Relaxed structures: RbCrVCl6

Films of RbCrVCl6 with (11-20) faces were cut to different thicknesses. Each has the bulk's composition, and bare surfaces. The in-plane lattice was held at the bulk's, and all atoms relaxed.

RbCrVCl6 (P312), spin-polarized, relaxed in HSE06:
{"group": "P312", "cell": {"a": 6.321, "c": 7.44}, "sites": [["Cl", "6l", 0.3488, 0.0402, 0.3182], ["Cr", "1f", "2/3", "1/3", 0.5], ["Rb", "1c", "1/3", "2/3", 0], ["V", "1b", 0, 0, 0.5]]}

The (11-20) surface of RbCrVCl6 (P312), 6.2 Å film, spin-polarized, relaxed in r2SCAN:
18
Lattice="7.4329 0 0 0 10.8715 0 0 0 18.3943" pbc="T T F"
Cl 1.909 8.021 6.12
Cl 1.915 3.398 7.337
Cl 1.582 0.037 7.534
V 3.107 8.969 7.738
Cl 4.741 10.629 7.675
Cr 3.255 1.649 7.936
Cl 4.629 7.198 7.874
Rb 0.275 5.95 8.156
Cl 5.158 3.072 8.539
Cl 2.275 8.508 9.855
Rb 7.158 0.514 10.238
Cl 2.804 1.762 10.52
Cr 4.178 7.084 10.459
V 4.326 3.533 10.656
Cl 2.692 5.193 10.719
Cl 5.851 5.473 10.86
Cl 5.518 8.834 11.057
Cl 5.524 2.585 12.274

The (11-20) surface of RbCrVCl6 (P312), 6.2 Å film, spin-polarized, relaxed in PBEsol:
18
Lattice="7.3567 0 0 0 10.7326 0 0 0 18.3943" pbc="T T F"
Cl 1.883 7.918 6.161
Cl 1.88 3.32 7.348
Cl 1.555 0.041 7.586
Cl 4.668 10.511 7.746
V 3.051 8.868 7.785
Cl 4.579 7.111 7.906
Cr 3.209 1.623 8.008
Rb 0.276 5.869 8.122
Cl 5.071 3.036 8.491
Cl 2.286 8.402 9.903
Rb 7.081 0.503 10.273
Cr 4.148 6.989 10.386
Cl 2.777 1.745 10.488
V 4.306 3.501 10.609
Cl 2.689 5.144 10.649
Cl 5.802 5.407 10.809
Cl 5.476 8.686 11.046
Cl 5.473 2.552 12.234

The (11-20) surface of RbCrVCl6 (P312), 6.2 Å film, spin-polarized, relaxed in HSE06:
18
Lattice="7.4423 0 0 0 10.9475 0 0 0 18.3943" pbc="T T F"
Cl 1.912 8.094 6.112
Cl 1.879 3.396 7.236
Cl 1.574 0.001 7.554
Cl 4.738 10.722 7.633
V 3.131 9.039 7.709
Cl 4.676 7.313 7.834
Cr 3.226 1.661 7.884
Rb 0.268 5.941 8.077
Cl 5.12 3.097 8.566
Cl 2.323 8.57 9.828
Rb 7.175 0.468 10.317
Cr 4.216 7.135 10.51
Cl 2.766 1.839 10.56
V 4.312 3.565 10.685
Cl 2.704 5.248 10.762
Cl 5.868 5.474 10.84
Cl 5.563 8.87 11.158
Cl 5.53 2.62 12.282

The (11-20) surface of RbCrVCl6 (P312), 9.3 Å film, spin-polarized, relaxed in r2SCAN:
27
Lattice="7.4329 0 0 0 10.8715 0 0 0 21.4926" pbc="T T F"
Cl 2.477 3.292 6.315
Cl 2.329 7.543 6.398
Cl 2.077 0.053 6.91
Rb 0.188 5.308 7.415
Cr 3.446 1.799 7.712
V 3.367 9.094 7.728
Cl 4.922 0.006 8.334
Cl 4.964 3.441 8.59
Cl 4.894 7.391 8.684
Cl 2.225 2.047 9.74
Cl 2.271 8.853 9.822
Cl 2.289 5.508 9.999
Rb 0 0.042 10.746
V 3.716 3.652 10.746
Cr 3.716 7.219 10.746
Cl 5.144 5.508 11.494
Cl 5.162 8.853 11.671
Cl 5.208 2.047 11.753
Cl 2.539 7.391 12.808
Cl 2.469 3.441 12.903
Cl 2.511 0.006 13.158
Cr 3.987 1.799 13.78
V 4.066 9.094 13.765
Rb 7.245 5.308 14.077
Cl 5.356 0.053 14.583
Cl 5.104 7.543 15.095
Cl 4.956 3.292 15.178

The (11-20) surface of RbCrVCl6 (P312), 9.3 Å film, spin-polarized, relaxed in PBEsol:
27
Lattice="7.3567 0 0 0 10.7326 0 0 0 21.4926" pbc="T T F"
Cl 2.469 3.233 6.323
Cl 2.336 7.47 6.43
Cl 2.077 0.044 6.933
Rb 0.252 5.215 7.438
Cr 3.421 1.775 7.736
V 3.331 8.987 7.775
Cl 4.872 -0.001 8.36
Cl 4.88 3.425 8.63
Cl 4.836 7.325 8.683
Cl 2.22 2.017 9.78
Cl 2.249 8.752 9.806
Cl 2.267 5.401 10.021
Rb 0 0.047 10.746
V 3.678 3.599 10.746
Cr 3.678 7.126 10.746
Cl 5.09 5.401 11.472
Cl 5.136 2.017 11.712
Cl 5.107 8.752 11.686
Cl 2.521 7.325 12.809
Cl 2.476 3.425 12.862
Cl 2.485 -0.001 13.132
V 4.026 8.987 13.718
Cr 3.936 1.775 13.757
Rb 7.105 5.215 14.055
Cl 5.28 0.044 14.56
Cl 5.021 7.47 15.062
Cl 4.888 3.233 15.17

The (11-20) surface of RbCrVCl6 (P312), 9.3 Å film, spin-polarized, relaxed in HSE06:
27
Lattice="7.4423 0 0 0 10.9475 0 0 0 21.4926" pbc="T T F"
Cl 2.246 7.646 6.257
Cl 2.46 3.297 6.41
Cl 2.072 0.116 6.89
Rb 0.192 5.536 7.379
V 3.359 9.127 7.69
Cr 3.411 1.788 7.75
Cl 4.902 0.055 8.324
Cl 4.956 3.381 8.572
Cl 4.862 7.386 8.673
Cl 2.231 2.025 9.677
Cl 2.27 8.872 9.845
Cl 2.277 5.538 10.021
V 3.721 3.681 10.746
Cr 3.721 7.252 10.746
Rb 0 10.904 10.746
Cl 5.165 5.538 11.472
Cl 5.172 8.872 11.648
Cl 5.211 2.025 11.816
Cl 2.581 7.386 12.82
Cl 2.487 3.381 12.92
Cl 2.54 0.055 13.168
Cr 4.032 1.788 13.743
V 4.084 9.127 13.802
Rb 7.251 5.536 14.113
Cl 5.371 0.116 14.603
Cl 4.982 3.297 15.083
Cl 5.196 7.646 15.236

The (11-20) surface of RbCrVCl6 (P312), 12.4 Å film, spin-polarized, relaxed in r2SCAN:
36
Lattice="7.4329 0 0 0 10.8715 0 0 0 24.5909" pbc="T T F"
Cl 2.533 3.323 6.308
Cl 2.375 7.517 6.366
Cl 2.082 0.054 6.87
Rb 0.194 5.301 7.384
Cr 3.459 1.793 7.694
V 3.365 9.089 7.701
Cl 4.925 10.862 8.277
Cl 5.026 3.366 8.636
Cl 4.94 7.441 8.701
Cl 2.19 2.062 9.7
Cl 2.252 8.856 9.779
Cl 2.345 5.513 9.898
Rb 7.314 0.039 10.587
V 3.7 3.641 10.728
Cr 3.719 7.237 10.732
Cl 5.131 5.501 11.512
Cl 5.025 8.922 11.753
Cl 4.996 1.892 11.866
Cl 2.437 7.327 12.725
Cl 2.408 3.486 12.838
Cl 2.302 0.065 13.079
Cr 3.714 1.801 13.859
V 3.733 9.076 13.863
Rb 0.119 5.475 14.004
Cl 5.088 0.077 14.693
Cl 5.181 3.42 14.812
Cl 5.243 7.498 14.89
Cl 2.493 2.005 15.89
Cl 2.407 8.802 15.955
Cl 2.507 5.426 16.314
V 4.068 3.653 16.89
Cr 3.974 7.229 16.897
Rb 7.239 10.737 17.207
Cl 5.351 5.49 17.721
Cl 5.058 2.081 18.225
Cl 4.9 8.759 18.283

The (11-20) surface of RbCrVCl6 (P312), 12.4 Å film, spin-polarized, relaxed in PBEsol:
36
Lattice="7.3567 0 0 0 10.7326 0 0 0 24.5909" pbc="T T F"
Cl 2.496 3.269 6.357
Cl 2.414 7.441 6.409
Cl 2.089 0.041 6.908
Rb 0.245 5.243 7.425
Cr 3.431 1.768 7.737
V 3.338 8.985 7.766
Cl 4.887 10.72 8.308
Cl 4.941 3.348 8.692
Cl 4.889 7.375 8.723
Cl 2.187 2.024 9.763
Cl 2.225 8.746 9.772
Cl 2.331 5.407 9.93
Rb 7.24 0.034 10.621
V 3.664 3.587 10.748
Cr 3.685 7.141 10.751
Cl 5.075 5.384 11.513
Cl 4.945 1.886 11.847
Cl 4.953 8.828 11.786
Cl 2.412 7.252 12.744
Cl 2.404 3.462 12.805
Cl 2.281 0.018 13.078
Cr 3.672 1.775 13.84
V 3.692 8.953 13.843
Rb 0.117 5.401 13.97
Cl 5.026 0.041 14.661
Cl 5.131 3.379 14.819
Cl 5.17 7.391 14.828
Cl 2.467 2.009 15.868
Cl 2.416 8.714 15.899
Cl 2.47 5.354 16.283
V 4.018 3.619 16.825
Cr 3.925 7.134 16.854
Rb 7.112 10.609 17.166
Cl 5.268 5.407 17.683
Cl 4.943 2.074 18.182
Cl 4.861 8.635 18.234
